Y2Pt2In3 (C2/m)

The starting structure is a calculated one from the Alexandria database (agm002323745).

r2SCAN: meta-GGA DFT (our DFT code), gave the structure
HSE06: hybrid DFT (our DFT code), at the r2SCAN geometry
PBEsol: plane-wave DFT (our DFT code), relaxed for itself
HISS+SOC: hybrid DFT (our DFT code), at the r2SCAN geometry

Computing times, on virtual CPUs of a shared AMD EPYC server
Method | k-points | One run
r2SCAN (our DFT code) | 9×9×6 | 2.2 min on 1 CPU
r2SCAN (VASP) | 9×9×6 | not given
PBEsol (our DFT code) | 9×9×6 | 85 s on 1 CPU
MVS (VASP) | 9×9×6 | not given
r2SCAN+SOC (our DFT code) | 9×9×6 | 1.7 min on 4 CPUs
HSE06 (our DFT code) | 9×9×6 | 2.8 min on 12 CPUs
HISS+SOC (our DFT code) | 9×9×6 | 7.8 min on 16 CPUs
One run is the wall time to compute the 7-atom cell from scratch, at fixed geometry with those k-points, plus any analysis of its bands, orbitals and charges, which differs between methods.

HSE06 tends to make a metal's bands too wide and its moments too large, so a GGA is often nearer to measurement. HISS+SOC tends to make a metal's bands too wide and its moments too large, so a GGA is often nearer to measurement. HISS is a doubly range-separated hybrid on PBE, with exact exchange only at middle range. The density of states is a broadened average over interpolated bands, and can be 20% or more from the value at the Fermi level itself.

The crystal is monoclinic (C2/m). Its primitive cell in fractional coordinates:
a, b, c = 5.647, 5.647, 7.381 Å; α, β, γ = 110.63°, 110.63°, 45.46°
Y 0.3515 0.3515 0.2051
Y 0.6485 0.6485 0.7949
In 0 0 0
In 0.1231 0.1231 0.4425
In 0.8769 0.8769 0.5575
Pt 0.3462 0.3462 0.7938
Pt 0.6538 0.6538 0.2062

Property | Method and value
Formation energy (eV/atom) | r2SCAN gives −0.924, PBEsol gives −0.822
Volume per atom (Å³) | r2SCAN gives 22.15, PBEsol gives 21.58
Bulk modulus (GPa) | PBEsol gives 102
Density of states at E_F (states/eV per atom) | r2SCAN gives 0.66, HSE06 gives 0.59, PBEsol gives 0.69, HISS+SOC gives 0.55
Shear modulus (GPa) | PBEsol gives 33
Debye temperature from elasticity (K) | PBEsol gives 220
Highest phonon at Γ (cm⁻¹) | PBEsol gives 171

It has no band gap in r2SCAN. It has none in HSE06 or HISS+SOC either.

At 0 K, PBEsol finds no imaginary vibration at the zone centre.